Relaxed structures: Hf2ZnSi

In Hf2ZnSi, one Si atom in 8 was replaced by Ni or Pb. All runs used one cell of 32 atoms, in which the atoms and the lattice relaxed.

Hf2ZnSi (P-1), relaxed in r2SCAN:
{"group": "P-1", "cell": {"a": 3.713, "b": 5.325, "c": 7.588, "alpha": 70.11, "beta": 89.99, "gamma": 89.99}, "sites": [["Hf", "2i", 0.25, 0.7896, 0.4245], ["Hf", "2i", 0.2501, 0.2757, 0.9294], ["Si", "2i", 0.25, 0.8626, 0.7903], ["Zn", "2i", 0.25, 0.3709, 0.2888]]}

Hf2ZnSi (P-1), relaxed in PBEsol:
{"group": "P-1", "cell": {"a": 3.7, "b": 5.297, "c": 7.532, "alpha": 69.88, "beta": 89.99, "gamma": 89.99}, "sites": [["Hf", "2i", 0.25, 0.7885, 0.4244], ["Hf", "2i", 0.2502, 0.2751, 0.929], ["Si", "2i", 0.25, 0.8629, 0.7902], ["Zn", "2i", 0.25, 0.3711, 0.2889]]}

Ni substituting for Si in Hf2ZnSi (P-1), 1 in 8, relaxed in r2SCAN:
32
Lattice="2.6024 -3.7365 -7.0897 -2.7247 3.7345 -7.0711 5.326 7.4703 -0.0164" pbc="T T T"
Si 3.922 4.666 -12.692
Zn 2.468 2.787 -12.146
Hf 5.226 6.524 -11.168
Hf -0.101 2.813 -11.111
Hf 2.574 0.943 -10.086
Hf 2.576 4.642 -10.094
Zn -0.012 0.932 -9.126
Zn -0.008 4.671 -9.115
Zn 5.329 4.659 -9.141
Ni -1.503 2.802 -8.551
Si 3.885 2.799 -8.583
Si 3.884 6.515 -8.59
Hf 1.319 -0.925 -7.592
Hf 1.294 2.79 -7.608
Hf 6.708 2.808 -7.614
Hf 1.32 6.528 -7.588
Hf 3.876 8.452 -6.651
Hf 3.879 0.947 -6.588
Hf -1.442 4.614 -6.622
Hf 3.879 4.662 -6.595
Si 1.321 0.933 -5.588
Si 1.317 4.66 -5.602
Si 6.654 4.678 -5.605
Zn 5.191 6.548 -5.068
Zn -0.116 2.788 -5.019
Zn 5.215 2.814 -5.039
Hf 2.634 2.807 -4.082
Hf 2.609 6.529 -4.096
Hf 0.011 0.887 -2.957
Hf 5.336 4.725 -2.981
Zn 2.729 4.675 -2.048
Si 1.285 2.819 -1.488

Ni substituting for Si in Hf2ZnSi (P-1), 1 in 8, relaxed in PBEsol:
32
Lattice="2.6128 -3.7338 -7.0105 -2.6864 3.7323 -6.9743 5.2983 7.4655 -0.0346" pbc="T T T"
Si 3.944 4.664 -12.547
Zn 2.495 2.785 -12.008
Hf -0.052 2.813 -10.967
Hf 5.248 6.518 -11.049
Hf 2.584 0.943 -9.97
Hf 2.585 4.639 -9.98
Zn 0.018 0.925 -9.013
Zn 0.024 4.675 -9.001
Zn 5.332 4.655 -9.044
Si 3.891 2.798 -8.49
Si 3.892 6.508 -8.498
Ni -1.45 2.8 -8.447
Hf 1.347 -0.928 -7.505
Hf 1.317 2.787 -7.529
Hf 6.704 2.807 -7.546
Hf 1.348 6.528 -7.503
Hf 3.868 8.444 -6.579
Hf 3.872 0.948 -6.512
Hf -1.423 4.61 -6.535
Hf 3.872 4.659 -6.519
Si 6.641 4.675 -5.554
Si 1.333 0.933 -5.522
Si 1.326 4.658 -5.54
Zn -0.098 2.786 -4.958
Zn 5.207 2.814 -4.994
Zn 5.183 6.543 -5.022
Hf 2.619 6.524 -4.057
Hf 2.643 2.808 -4.042
Hf 5.309 4.72 -2.959
Hf 0.011 0.89 -2.917
Zn 2.721 4.675 -2.031
Si 1.283 2.821 -1.474

Pb substituting for Si in Hf2ZnSi (P-1), 1 in 8, relaxed in r2SCAN:
32
Lattice="2.6066 -3.7498 -7.1818 -2.7544 3.7495 -7.1731 5.3614 7.4996 -0.0084" pbc="T T T"
Si 3.945 4.679 -12.847
Zn 2.506 2.849 -12.262
Hf -0.081 2.825 -11.344
Hf 5.234 6.533 -11.322
Hf 2.601 0.92 -10.255
Hf 2.602 4.71 -10.218
Zn 0.057 0.865 -9.279
Zn 5.354 4.672 -9.259
Zn 0.049 4.767 -9.284
Pb -1.566 2.814 -8.652
Si 3.887 2.81 -8.708
Si 3.91 6.547 -8.672
Hf 1.324 -0.959 -7.666
Hf 1.363 2.816 -7.698
Hf 1.333 6.583 -7.679
Hf 6.506 2.808 -7.618
Hf 3.893 0.925 -6.692
Hf 3.91 4.686 -6.67
Hf -1.465 4.837 -6.597
Hf 3.916 8.299 -6.582
Si 1.314 0.941 -5.679
Si 1.319 4.706 -5.699
Si 6.691 4.674 -5.653
Zn -0.145 2.853 -5.185
Zn 5.207 2.767 -5.123
Zn 5.261 6.526 -5.044
Hf 2.613 2.843 -4.159
Hf 2.63 6.551 -4.134
Hf -0.067 1.101 -3.134
Hf 5.293 4.519 -3.102
Zn 2.74 4.695 -2.08
Si 1.286 2.827 -1.516

Pb substituting for Si in Hf2ZnSi (P-1), 1 in 8, relaxed in PBEsol:
32
Lattice="2.6079 -3.7369 -7.1187 -2.7255 3.7369 -7.0993 5.3338 7.474 -0.0194" pbc="T T T"
Si 3.95 4.662 -12.73
Zn 2.519 2.838 -12.149
Hf -0.047 2.815 -11.235
Hf 5.238 6.51 -11.225
Hf 2.604 0.915 -10.165
Hf 2.605 4.695 -10.125
Zn 0.078 0.865 -9.191
Zn 0.069 4.749 -9.195
Zn 5.345 4.656 -9.182
Pb -1.542 2.806 -8.569
Si 3.883 2.8 -8.635
Si 3.91 6.525 -8.599
Hf 1.338 -0.959 -7.598
Hf 1.377 2.806 -7.633
Hf 6.492 2.8 -7.559
Hf 1.348 6.563 -7.614
Hf 3.882 0.922 -6.635
Hf 3.901 4.67 -6.612
Hf -1.454 4.822 -6.527
Hf 3.902 8.27 -6.523
Si 1.326 4.692 -5.65
Si 1.322 0.937 -5.628
Si 6.668 4.658 -5.606
Zn -0.136 2.843 -5.146
Zn 5.189 2.757 -5.086
Zn 5.246 6.504 -4.999
Hf 2.613 2.835 -4.126
Hf 2.631 6.529 -4.101
Hf -0.07 1.101 -3.104
Hf 5.261 4.501 -3.08
Zn 2.73 4.679 -2.065
Si 1.282 2.817 -1.506
